Relaxed structures: TiMo7

In TiMo7, every Mo atom was replaced by Nb or Ta. Each began in the structure of TiMo7, and the atoms and the lattice relaxed within its symmetry.

TiNb7 (P4/mmm), relaxed in r2SCAN+D3(BJ)-ATM:
{"group": "P4/mmm", "cell": {"a": 4.642, "c": 6.576}, "sites": [["Nb", "1b", 0, 0, 0.5], ["Nb", "1c", 0.5, 0.5, 0], ["Nb", "1d", 0.5, 0.5, 0.5], ["Nb", "4i", 0, 0.5, 0.2521], ["Ti", "1a", 0, 0, 0]]}

TiNb7 (P4/mmm), relaxed in HSE06:
{"group": "P4/mmm", "cell": {"a": 4.645, "c": 6.575}, "sites": [["Nb", "1b", 0, 0, 0.5], ["Nb", "1c", 0.5, 0.5, 0], ["Nb", "1d", 0.5, 0.5, 0.5], ["Nb", "4i", 0, 0.5, 0.2544], ["Ti", "1a", 0, 0, 0]]}

TiTa7 (P4/mmm), held on the lattice of TiMo7, relaxed in r2SCAN:
{"group": "P4/mmm", "cell": {"a": 4.448, "c": 6.309}, "sites": [["Ta", "1b", 0, 0, 0.5], ["Ta", "1c", 0.5, 0.5, 0], ["Ta", "1d", 0.5, 0.5, 0.5], ["Ta", "4i", 0, 0.5, 0.2488], ["Ti", "1a", 0, 0, 0]]}

TiTa7 (P4/mmm), held on the lattice of TiMo7, relaxed in PBEsol:
{"group": "P4/mmm", "cell": {"a": 4.416, "c": 6.265}, "sites": [["Ta", "1b", 0, 0, 0.5], ["Ta", "1c", 0.5, 0.5, 0], ["Ta", "1d", 0.5, 0.5, 0.5], ["Ta", "4i", 0, 0.5, 0.2483], ["Ti", "1a", 0, 0, 0]]}
